Relaxed structures: Ga2AlP3

In Ga2AlP3, every Al atom was replaced by B or In. Each began in the structure of Ga2AlP3, and the atoms and the lattice relaxed within its symmetry.

Ga2AlP3 (P3m1), relaxed in PBEsol (VASP):
{"group": "P3m1", "cell": {"a": 3.854, "c": 9.436}, "sites": [["Al", "1a", 0, 0, 0.0002], ["Ga", "1b", "1/3", "2/3", 0.334], ["Ga", "1c", "2/3", "1/3", 0.666], ["P", "1a", 0, 0, 0.7493], ["P", "1b", "1/3", "2/3", 0.0838], ["P", "1c", "2/3", "1/3", 0.4167]]}

Ga2AlP3 (P3m1), relaxed in PBE (GPAW):
{"group": "P3m1", "cell": {"a": 3.914, "c": 9.58}, "sites": [["Al", "1a", 0, 0, 0.0004], ["Ga", "1b", "1/3", "2/3", 0.3328], ["Ga", "1c", "2/3", "1/3", 0.667], ["P", "1a", 0, 0, 0.7516], ["P", "1b", "1/3", "2/3", 0.0814], ["P", "1c", "2/3", "1/3", 0.4167]]}

Ga2AlP3 (P3m1), relaxed in r2SCAN (GPAW):
{"group": "P3m1", "cell": {"a": 3.876, "c": 9.488}, "sites": [["Al", "1a", 0, 0, 0.0005], ["Ga", "1b", "1/3", "2/3", 0.3333], ["Ga", "1c", "2/3", "1/3", 0.6665], ["P", "1a", 0, 0, 0.7506], ["P", "1b", "1/3", "2/3", 0.0825], ["P", "1c", "2/3", "1/3", 0.4166]]}

Ga2AlP3 (P3m1), relaxed in PBE+D3 (CP2K):
{"group": "P3m1", "cell": {"a": 3.878, "c": 9.497}, "sites": [["Al", "1a", 0, 0, 0.0003], ["Ga", "1b", "1/3", "2/3", 0.3339], ["Ga", "1c", "2/3", "1/3", 0.666], ["P", "1a", 0, 0, 0.7505], ["P", "1b", "1/3", "2/3", 0.0826], ["P", "1c", "2/3", "1/3", 0.4167]]}

Ga2BP3 (P3m1), relaxed in PBE (GPAW):
{"group": "P3m1", "cell": {"a": 3.696, "c": 9.172}, "sites": [["B", "1a", 0, 0, 0.9932], ["Ga", "1b", "1/3", "2/3", 0.3198], ["Ga", "1c", "2/3", "1/3", 0.6786], ["P", "1a", 0, 0, 0.7791], ["P", "1b", "1/3", "2/3", 0.0591], ["P", "1c", "2/3", "1/3", 0.4201]]}

Ga2BP3 (P3m1), relaxed in r2SCAN (GPAW):
{"group": "P3m1", "cell": {"a": 3.666, "c": 9.082}, "sites": [["B", "1a", 0, 0, 0.9935], ["Ga", "1b", "1/3", "2/3", 0.3206], ["Ga", "1c", "2/3", "1/3", 0.6781], ["P", "1a", 0, 0, 0.7775], ["P", "1b", "1/3", "2/3", 0.0605], ["P", "1c", "2/3", "1/3", 0.4199]]}

Ga2BP3 (P3m1), relaxed in PBE+D3 (CP2K):
{"group": "P3m1", "cell": {"a": 3.66, "c": 9.075}, "sites": [["B", "1a", 0, 0, 0.9933], ["Ga", "1b", "1/3", "2/3", 0.321], ["Ga", "1c", "2/3", "1/3", 0.6779], ["P", "1a", 0, 0, 0.7775], ["P", "1b", "1/3", "2/3", 0.0602], ["P", "1c", "2/3", "1/3", 0.4201]]}

Ga2InP3 (P3m1), relaxed in PBEsol (VASP):
{"group": "P3m1", "cell": {"a": 3.946, "c": 9.708}, "sites": [["Ga", "1b", "1/3", "2/3", 0.3402], ["Ga", "1c", "2/3", "1/3", 0.6596], ["In", "1a", 0, 0, 0.998], ["P", "1a", 0, 0, 0.7366], ["P", "1b", "1/3", "2/3", 0.0988], ["P", "1c", "2/3", "1/3", 0.4168]]}

Ga2InP3 (P3m1), relaxed in PBE (GPAW):
{"group": "P3m1", "cell": {"a": 4.013, "c": 9.859}, "sites": [["Ga", "1b", "1/3", "2/3", 0.3394], ["Ga", "1c", "2/3", "1/3", 0.6603], ["In", "1a", 0, 0, 0.9988], ["P", "1a", 0, 0, 0.7382], ["P", "1b", "1/3", "2/3", 0.0967], ["P", "1c", "2/3", "1/3", 0.4166]]}

Ga2InP3 (P3m1), relaxed in r2SCAN (GPAW):
{"group": "P3m1", "cell": {"a": 3.971, "c": 9.765}, "sites": [["Ga", "1b", "1/3", "2/3", 0.3397], ["Ga", "1c", "2/3", "1/3", 0.6598], ["In", "1a", 0, 0, 0.9985], ["P", "1a", 0, 0, 0.7375], ["P", "1b", "1/3", "2/3", 0.0978], ["P", "1c", "2/3", "1/3", 0.4167]]}
